Orthorhombic Ti4FeBSi from first principles

The starting structure is that of MoMn4SiC (Cmc21), with Mo replaced by Fe, Mn replaced by Ti, and C replaced by B.

VASP relaxed the atoms and the lattice in PBE, with PBE PAW potentials (B, Si, Ti_pv, Fe_pv), a 520 eV cutoff, Gaussian smearing of 0.1 eV and 4×4×3 k-points along the computed cell's own vectors. The spins are collinear and spin–orbit coupling is left out, so no moment has an orbital part. An atom's moment is the part within a sphere round it, so the atoms' moments needn't add up to the cell's. In a test, such moments on V to Ni lay typically 0.2 to 0.4 μB from measured ordered moments. In a test, a search of spin orders like the one below ended with antiparallel spins for three in four known antiferromagnets, and with parallel ones for seven in eight ferromagnets.

Computing times, on virtual CPUs of a shared Intel Xeon server
Method | k-points | Work | Runs | Total CPU time
PBE (VASP) | 4×4×3 | 1 cell of 28 atoms, relaxed | 12 | 15 h
A total includes any relaxation, mostly from another method's geometry, and further runs for band edges, spin states, other properties or references, whose cells and meshes can differ.

A machine-learned potential finds that the relaxed structure, once disturbed, distorts and gains about 48 meV per atom or more. The atoms moved far, or the cell changed much in shape, as it relaxed. So its bonds may not be those of the starting structure. The PBE formation energy is against the pure elements, each relaxed by the same method, and has no fitted corrections. In a test on known compounds, such values lay typically 0.05 eV per atom from measured enthalpies, and over 0.18 in one case of ten. It doesn't show whether the crystal is stable against other compounds.

The crystal is orthorhombic (Cmc21). Its 28-atom cell in extended XYZ format, in Å:
28
Lattice="5.9106 -4.0524 0 5.9106 4.0524 0 0 0 7.8781" pbc="T T T"
B 5.911 1.52 3.093
B 5.911 -1.52 7.032
B 5.911 2.09 7.441
B 5.911 -2.09 3.502
Si 2.761 -0.72 5.198
Si 9.06 -0.72 5.198
Si 9.06 0.72 1.259
Si 2.761 0.72 1.259
Ti 7.262 2.451 1.469
Ti 4.559 2.451 1.469
Ti 4.559 -2.451 5.408
Ti 7.262 -2.451 5.408
Ti 1.323 -0.089 7.207
Ti 10.499 -0.089 7.207
Ti 10.499 0.089 3.268
Ti 1.323 0.089 3.268
Ti 5.911 0.15 0.869
Ti 5.911 -0.15 4.808
Ti 5.911 2.611 5.179
Ti 5.911 -2.611 1.24
Ti 7.842 1.11 6.738
Ti 3.979 1.11 6.738
Ti 3.979 -1.11 2.799
Ti 7.842 -1.11 2.799
Fe 7.967 1.297 3.857
Fe 3.854 1.297 3.857
Fe 3.854 -1.297 7.796
Fe 7.967 -1.297 7.796

Spin moments in μB, in the same order of atoms:
PBE: 0.00 0.00 0.00 0.00 0.00 0.00 0.00 0.00 −0.02 −0.02 0.02 0.02 0.04 0.04 −0.04 −0.04 0.13 −0.12 −0.09 0.09 0.04 0.04 −0.04 −0.04 0.71 0.71 −0.71 −0.71

Property | Method and value
Net spin moment of the 28-atom cell | PBE gives 0.00 μB
Formation energy | PBE gives −0.389 eV/atom
Volume | PBE gives 13.48 Å³ per atom

In PBE the state given has antiparallel spins that cancel, and no gap or one of under 0.1 eV. Its spins started with sizes of 3 μB on Fe. The crystal was first relaxed from a start with parallel spins, and two other patterns of signs were then tried at that geometry. The lower lay 2 meV per atom of Fe below the first state, so it was relaxed in its turn and is the one given. The first had no atom with a moment of 0.1 μB or more, with a net moment of 0.01 μB for this cell. So small a difference leaves the true order open. The relaxation kept the symmetry of the atoms and their starting spins. Any distortions of under 0.02 Å were then averaged out.